PbMg3Se2Te2 (Amm2)

This crystal was derived from PbCd3Se2Te2 (Amm2; itself made from CdTe by substitution) by replacing Cd by Mg.

How was it computed?
Our DFT code relaxed the cell in r2SCAN, with our DFT code's soft PAW datasets, plane waves to 500 eV, Gaussian smearing of 0.02 eV. That geometry also served for G0W0@HSE06 (VASP). A copy was also relaxed with PBEsol (our DFT code).

Computing times, on virtual CPUs of a shared AMD EPYC server
Method | k-points | One run
r2SCAN (our DFT code) | 6×4×4 | 76 s on 1 CPU
PBEsol (our DFT code) | 6×4×4 | 57 s on 1 CPU
rSCAN (GPAW) | 6×4×4 | not given
DD-RSH-CAM (our DFT code) | 3×2×2 | 58 s on 1 CPU
HSE06 (our DFT code) | 4×2×2 | 66 s on 1 CPU
G0W0@HSE06 (VASP) | 4×2×2 | not given
One run is the wall time to compute the 8-atom cell from scratch, at fixed geometry with those k-points, plus any analysis of its bands, orbitals and charges, which differs between methods. One run of DD-RSH-CAM (our DFT code) leaves out the run for its permittivity. Semilocal runs correct the energies, forces and stresses of HSE06 (our DFT code) for a coarse k-mesh, and a single run's time leaves them out.

The G0W0@HSE06 k-mesh misses a band edge, which was reached by a step of 0.16 eV along the r2SCAN bands. Spin-orbit coupling is left out of the properties listed below, though the crystal holds Pb and Te.

What does the calculation predict?
Property | r2SCAN | G0W0@HSE06 | PBEsol
Band gap (eV) | 2.14 | 2.87 | 1.72
Formation energy (eV/atom) | −1.024 | n/a | −0.809
Volume per atom (Å³) | 31.34 | n/a | 30.63
Mean static permittivity | 11.0 | n/a | n/a
Bulk modulus (GPa) | n/a | n/a | 37

In r2SCAN the gap is indirect; the valence edge is mainly Se p and Te p; the conduction edge is mainly Pb p, Mg p and Te p.

What is known of its stability?
At 0 K, r2SCAN finds no imaginary vibration at the zone centre, though PBEsol finds a vibration that is very soft or unstable.

Where are the atoms?
The crystal is orthorhombic (Amm2). Its primitive cell in POSCAR format:
PbMg3Se2Te2
1.0
4.3943 0 0
0 4.9962 5.709
0 -4.9962 5.709
Se Mg Te Pb
2 3 2 1
Direct
0 0.4176 0.8266
0 0.8266 0.4176
0.5 0.9641 0.5141
0.5 0.5141 0.9641
0 0.4882 0.4882
0.5 0.3327 0.3327
0.5 0.8871 0.8871
0 0.0697 0.0697